Relaxed structures: V3WCr

Films of V3WCr were cut with (001) or (110) faces. Each has the bulk's composition, and bare surfaces. Indices refer to the conventional cell of the ordered crystal (C2/m). On the tetragonal axes of the simpler crystal in which V and Cr aren't told apart, (001) is of the type {101} and (110) is of the type {101}. The in-plane lattice was held at the bulk's, and all atoms relaxed.

The (110) surface of V3WCr (C2/m), 8.7 Å film, relaxed in r2SCAN:
30
Lattice="6.0036 0.001 0 -1.5243 7.6011 0 0 0 21.1269" pbc="T T F"
V 4.483 5.99 6.643
Cr 1.464 6.088 6.767
V 4.436 3.147 7.231
V 1.566 3.159 7.227
W 1.512 0.222 7.593
W 4.479 0.224 7.596
V 0.003 4.982 8.262
V 2.976 4.988 8.27
V -0.001 2.054 8.744
Cr 2.996 2.058 8.743
V 4.482 6.682 9.404
Cr 1.479 6.705 9.453
V 1.513 3.784 9.962
V 4.475 3.783 9.971
W 1.524 0.88 10.563
W 4.48 0.879 10.564
V 0.005 5.577 11.156
V 2.967 5.577 11.165
V -0.002 2.678 11.723
Cr 3.001 2.656 11.674
Cr 1.484 7.302 12.384
V 4.48 7.306 12.383
V 1.503 4.372 12.857
V 4.477 4.378 12.865
W 1.524 1.535 13.531
W 4.492 1.537 13.534
V 0.043 6.214 13.895
V 2.913 6.201 13.9
Cr 3.015 3.272 14.36
V -0.004 3.37 14.484

The (110) surface of V3WCr (C2/m), 8.7 Å film, relaxed in PBEsol:
30
Lattice="5.9592 0.0001 0 -1.5142 7.5546 0 0 0 21.1269" pbc="T T F"
V 4.45 5.958 6.671
Cr 1.457 6.042 6.795
V 4.395 3.13 7.248
V 1.554 3.153 7.246
W 1.499 0.229 7.608
W 4.453 0.227 7.611
V -0.002 4.946 8.287
V 2.957 4.952 8.296
V -0.002 2.046 8.753
Cr 2.973 2.051 8.757
V 4.449 6.637 9.409
Cr 1.466 6.656 9.453
V 1.497 3.764 9.966
V 4.444 3.762 9.975
W 1.509 0.874 10.563
W 4.45 0.873 10.564
V 0.001 5.54 11.152
V 2.948 5.538 11.161
Cr 2.979 2.646 11.673
V -0.004 2.665 11.718
Cr 1.472 7.25 12.37
V 4.447 7.256 12.374
V 1.488 4.35 12.83
V 4.447 4.356 12.84
W 1.506 1.52 13.515
W 4.46 1.518 13.519
V 2.891 6.149 13.881
V 0.051 6.172 13.878
Cr 2.988 3.26 14.332
V -0.005 3.344 14.456
